Crystal record: Pd2Pt2Al3Ge (P1)

Pd2Pt2Al3Ge was built from Pd4Al3Ge (R3) by replacing 50% of the Pd by Pt in an ordered pattern.

Method
PBEsol: plane-wave DFT (VASP), gave the structure
MACE-MPA-0: machine-learned potential, relaxed for itself

Computing times, on virtual CPUs of a shared server
Method | k-points | One run
PBEsol (VASP) | 7×7×7 | 3 min on 4 CPUs
r2SCAN (VASP) | 7×7×7 | 4.1 min on 8 CPUs
MACE-MPA-0 | n/a | under 1 s on 1 CPU
One run is the wall time to compute the 8-atom cell from scratch, at fixed geometry with those k-points, plus any analysis of its bands, orbitals and charges, which differs between methods.

The density of states is a broadened average over interpolated bands, and can be 20% or more from the value at the Fermi level itself.

Structure
data_Pd2Pt2Al3Ge
_symmetry_space_group_name_H-M 'P1'
_symmetry_Int_Tables_number 1
_cell_length_a 4.874
_cell_length_b 4.876
_cell_length_c 4.888
_cell_angle_alpha 90.2
_cell_angle_beta 90.52
_cell_angle_gamma 90.02
loop_
_atom_site_label
_atom_site_fract_x
_atom_site_fract_y
_atom_site_fract_z
Al1 0.341 0.8493 0.1567
Al2 0.8482 0.1569 0.3404
Al3 0.1575 0.3422 0.8489
Ge1 0.6568 0.6531 0.657
Pt1 0.3485 0.3486 0.3451
Pd1 0.6547 0.1489 0.8476
Pt2 0.1486 0.8486 0.655
Pd2 0.845 0.6528 0.1498

Stability
At 0 K, MACE-MPA-0 finds no imaginary vibration in a supercell of 64 atoms. Its PBEsol energy of mixing from Pd4Al3Ge and Pt4Al3Ge in the R3 structure is −17 meV/atom.

Properties
Method | Formation energy (eV/atom) | Volume per atom (Å³) | Bulk modulus (GPa) | Density of states within 0.4 eV of E_F (states/eV per atom)
PBEsol | −0.851 | 14.52 | n/a | 0.23
MACE-MPA-0 | −0.841 | 14.82 | 150 | n/a

It has no band gap in PBEsol.